Relaxed structures: ZrGeO4

In ZrGeO4, a fraction x of the Zr atoms was replaced by Hf. Every composition used one cell of 12 atoms with 2 of these sites, and the atoms and the lattice relaxed.

HfZrGe2O8 (P-1), relaxed in PBEsol (VASP):
{"group": "P-1", "cell": {"a": 4.645, "b": 5.491, "c": 5.514, "alpha": 68.69, "beta": 89.85, "gamma": 89.81}, "sites": [["Ge", "1a", 0, 0, 0], ["Ge", "1e", 0.5, 0.5, 0], ["Hf", "1f", 0.5, 0, 0.5], ["O", "2i", 0.1723, 0.1275, 0.6718], ["O", "2i", 0.2121, 0.6706, 0.1368], ["O", "2i", 0.287, 0.1685, 0.1409], ["O", "2i", 0.3326, 0.6297, 0.6691], ["Zr", "1g", 0, 0.5, 0.5]]}
